Computed properties of CaZnAs (C2/m)

The starting structure is a calculated one from the Open Quantum Materials Database.

Method
The geometry is from HSE06 (our DFT code, 420 eV cutoff) under symmetry constraints. Single-point runs followed with PBEsol+U (VASP; U = 7.5 eV on Zn d). Values from r2SCAN (our DFT code) and the machine-learned potential PET-OMAD-S follow a separate relaxation.

Computing times, on virtual CPUs of a shared AMD EPYC server
Method | k-points | One run
HSE06 (our DFT code) | 7×7×4 | 51 s on 4 CPUs
HSE06 (VASP) | 4×4×3 | not given
r2SCAN (our DFT code) | 7×7×4 | 51 s on 1 CPU
PBEsol+U (VASP) | 7×7×4 | not given
TM (VASP) | 7×7×4 | not given
r2SCAN+rVV10 (our DFT code) | 7×7×4 | 27 s on 1 CPU
HSE12s (VASP) | 4×4×3 | not given
PET-OMAD-S | n/a | under 1 s on 1 CPU
One run is the wall time to compute the 6-atom cell from scratch, at fixed geometry with those k-points, plus any analysis of its bands, orbitals and charges, which differs between methods. Semilocal runs correct the energies, forces and stresses of HSE06 (VASP) and HSE12s (VASP) for a coarse k-mesh, and a single run's time leaves them out.

Properties
Property | Method and value
Band gap (eV) | HSE06 gives 0.83, r2SCAN gives 0.63, PBEsol+U gives 0.44
Formation energy (eV/atom) | HSE06 gives −0.847, r2SCAN gives −0.901, PET-OMAD-S gives −0.758
Volume per atom (Å³) | HSE06 gives 23.06, r2SCAN gives 22.66, PET-OMAD-S gives 22.12
Bulk modulus (GPa) | PET-OMAD-S gives 52
Harmonic-mean electron mass (m_e) | r2SCAN gives 0.384, PBEsol+U gives 0.385
Harmonic-mean hole mass (m_e) | r2SCAN gives 0.75, PBEsol+U gives 0.68
Shear modulus (GPa) | PET-OMAD-S gives 26
Debye temperature from elasticity (K) | PET-OMAD-S gives 282
Highest TO phonon at Γ (cm⁻¹) | PET-OMAD-S gives 224

In HSE06 the gap is indirect.

Stability
At 0 K, PBEsol in our DFT code finds no imaginary vibration at the zone centre.

Structure
Monoclinic, C2/m (No. 12), with a = 10.062 Å, b = 4.221 Å, c = 6.628 Å, β = 100.5°
Ca 4i (0.1209, 0, 0.288)
Zn 4i (0.3865, 0, 0.066)
As 4i (0.1746, 0, 0.746)